Computed properties of HfZrIr2Co2In2 (P-4m2)

The starting structure is a calculated one from the Open Quantum Materials Database.

Structure relaxed by PBEsol in the program VASP. Also run on that structure: the hybrid HSE06 (our DFT code). Relaxed separately: the machine-learned potential SevenNet-0.

Computing times, on virtual CPUs of a shared AMD EPYC server
Method | k-points | One run
PBEsol (VASP) | 8×8×6 | not given
v2-sregTM (VASP) | 8×8×6 | not given
r2SCAN (our DFT code) | 8×8×6 | 99 s on 1 CPU
HSE06 (our DFT code) | 7×7×5 | 73 s on 8 CPUs
HSE03 (our DFT code) | 7×7×5 | 77 s on 8 CPUs
SevenNet-0 | n/a | under 1 s on 1 CPU
PBEsol+DMFT (w2dynamics) | 10×10×6 | not given
One run is the wall time to compute the 8-atom cell from scratch, at fixed geometry with those k-points, plus any analysis of its bands, orbitals and charges, which differs between methods. DMFT's k-points and times are for primitive cells, which can have fewer atoms, and one run covers its bands and all the iterations of its loop.

The anisotropy is the energy with the spins across an axis, as a mean over such directions, less that with them along it. Here that axis is the crystal's main axis of symmetry. It is the spin-orbit part alone, with no dipolar or shape energy, for a perfectly ordered crystal at 0 K, from the magnetic force theorem on a finer k-mesh than the one listed (in the first method, 14×14×10). In tests on 17 metals, PBEsol gave the measured sign for 16, but came within a factor of two for only 10. HSE06 tends to make a metal's bands too wide and its moments too large, so a GGA is often nearer to measurement. Bulk HfZrIr2Co2In2 was computed with parallel spins. At its relaxed geometry under PBEsol, the lower of two antiparallel starts ends within 15 meV per magnetic atom, so the true order is left open.

data_HfZrIr2Co2In2
_symmetry_space_group_name_H-M 'P-4m2'
_symmetry_Int_Tables_number 115
_cell_length_a 4.482
_cell_length_b 4.482
_cell_length_c 6.352
_cell_angle_alpha 90
_cell_angle_beta 90
_cell_angle_gamma 90
loop_
_atom_site_label
_atom_site_fract_x
_atom_site_fract_y
_atom_site_fract_z
Co1 0 0.5 0.2473
Zr1 0.5 0.5 0.5
In1 0.5 0.5 0
In2 0 0 0.5
Hf1 0 0 0
Ir1 0.5 0 0.2476

At 0 K, PBEsol in our DFT code finds no imaginary vibration at the zone centre.

Formation energy (eV/atom): PBEsol gives −0.478, SevenNet-0 gives −0.494
Spin moment per atom (μB): PBEsol gives 0.25, HSE06 gives 0.25
Volume per atom (Å³): PBEsol gives 15.95, SevenNet-0 gives 16.63
Magnetocrystalline anisotropy (positive for an easy axis), in meV/atom: PBEsol gives −0.005

It has no band gap in PBEsol. It has none in HSE06 or HSE03 either. Dynamical mean-field theory (PBEsol+DMFT in w2dynamics; U = 7.3 eV and J = 0.88 eV on Co d) describes the paramagnet at 600 K. Such results depend on U and J. The paramagnet is a metal whose quasiparticles are damped, so its mass enhancement is rough. It has a mass enhancement of 2.5 and unscreened d moments of up to 0.8 μB.